Relaxed structures: Sc3Sb2S

One point defect at a time was put into Sc3Sb2S: S vacancy; Sb-on-Sc antisite (next to 6 Sb); Sb vacancy. The perfect cell has 24 atoms. Its lattice was held, and the atoms relaxed.

Sc3Sb2S (P-3m1), relaxed in PBEsol:
{"group": "P-3m1", "cell": {"a": 3.916, "c": 9.836}, "sites": [["S", "1b", 0, 0, 0.5], ["Sb", "2d", "1/3", "2/3", 0.8212], ["Sc", "1a", 0, 0, 0], ["Sc", "2d", "1/3", "2/3", 0.36]]}

A neutral S vacancy in Sc3Sb2S (P-3m1), 24-atom cell, relaxed in r2SCAN:
{"group": "P-3m1", "cell": {"a": 7.964, "c": 9.909}, "sites": [["S", "3f", 0, 0.5, 0.5], ["Sb", "2d", "1/3", "2/3", 0.176], ["Sb", "6i", 0.1653, 0.3306, 0.8197], ["Sc", "1a", 0, 0, 0], ["Sc", "2d", "1/3", "2/3", 0.6444], ["Sc", "3e", 0, 0.5, 0], ["Sc", "6i", 0.1718, 0.3436, 0.3555]]}

A neutral S vacancy in Sc3Sb2S (P-3m1), 24-atom cell, relaxed in PBEsol:
{"group": "P-3m1", "cell": {"a": 7.831, "c": 9.836}, "sites": [["S", "3f", 0, 0.5, 0.5], ["Sb", "2d", "1/3", "2/3", 0.1769], ["Sb", "6i", 0.1654, 0.3309, 0.8193], ["Sc", "1a", 0, 0, 0], ["Sc", "2d", "1/3", "2/3", 0.6397], ["Sc", "3e", 0, 0.5, 0], ["Sc", "6i", 0.1716, 0.3432, 0.3586]]}

A neutral Sb-on-Sc antisite (next to 6 Sb) in Sc3Sb2S (P-3m1), 24-atom cell, relaxed in r2SCAN:
{"group": "P-3m1", "cell": {"a": 7.964, "c": 9.909}, "sites": [["S", "1b", 0, 0, 0.5], ["S", "3f", 0, 0.5, 0.5], ["Sb", "1a", 0, 0, 0], ["Sb", "2d", "1/3", "2/3", 0.1774], ["Sb", "6i", 0.1688, 0.3376, 0.8187], ["Sc", "2d", "1/3", "2/3", 0.6327], ["Sc", "3e", 0, 0.5, 0], ["Sc", "6i", 0.1676, 0.3351, 0.3579]]}

A neutral Sb-on-Sc antisite (next to 6 Sb) in Sc3Sb2S (P-3m1), 24-atom cell, relaxed in PBEsol:
{"group": "P-3m1", "cell": {"a": 7.831, "c": 9.836}, "sites": [["S", "1b", 0, 0, 0.5], ["S", "3f", 0, 0.5, 0.5], ["Sb", "1a", 0, 0, 0], ["Sb", "2d", "1/3", "2/3", 0.1784], ["Sb", "6i", 0.1693, 0.3386, 0.8175], ["Sc", "2d", "1/3", "2/3", 0.6293], ["Sc", "3e", 0, 0.5, 0], ["Sc", "6i", 0.1673, 0.3346, 0.3613]]}

A neutral Sb vacancy in Sc3Sb2S (P-3m1), 24-atom cell, relaxed in r2SCAN:
{"group": "P3m1", "cell": {"a": 7.964, "c": 9.909}, "sites": [["S", "1b", "1/3", "2/3", 0.5013], ["S", "3d", 0.3331, 0.1666, 0.502], ["Sb", "1c", "2/3", "1/3", 0.1747], ["Sb", "3d", 0.0003, 0.5001, 0.8221], ["Sb", "3d", 0.1656, 0.3311, 0.1772], ["Sc", "1a", 0, 0, 0.3603], ["Sc", "1b", "1/3", "2/3", 0.0004], ["Sc", "1c", "2/3", "1/3", 0.6447], ["Sc", "3d", 0.1685, 0.3371, 0.6399], ["Sc", "3d", 0.3336, 0.1668, 0.0009], ["Sc", "3d", 0.5002, 0.0005, 0.3571]]}

A neutral Sb vacancy in Sc3Sb2S (P-3m1), 24-atom cell, relaxed in PBEsol:
{"group": "P3m1", "cell": {"a": 7.831, "c": 9.836}, "sites": [["S", "1b", "1/3", "2/3", 0.5014], ["S", "3d", 0.3333, 0.1667, 0.5019], ["Sb", "1c", "2/3", "1/3", 0.1735], ["Sb", "3d", 0.0003, 0.5002, 0.8216], ["Sb", "3d", 0.1656, 0.3313, 0.1786], ["Sc", "1a", 0, 0, 0.3644], ["Sc", "1b", "1/3", "2/3", 0.0008], ["Sc", "1c", "2/3", "1/3", 0.6412], ["Sc", "3d", 0.1686, 0.3372, 0.6374], ["Sc", "3d", 0.3307, 0.1654, 0.9995], ["Sc", "3d", 0.5009, 0.0017, 0.3601]]}
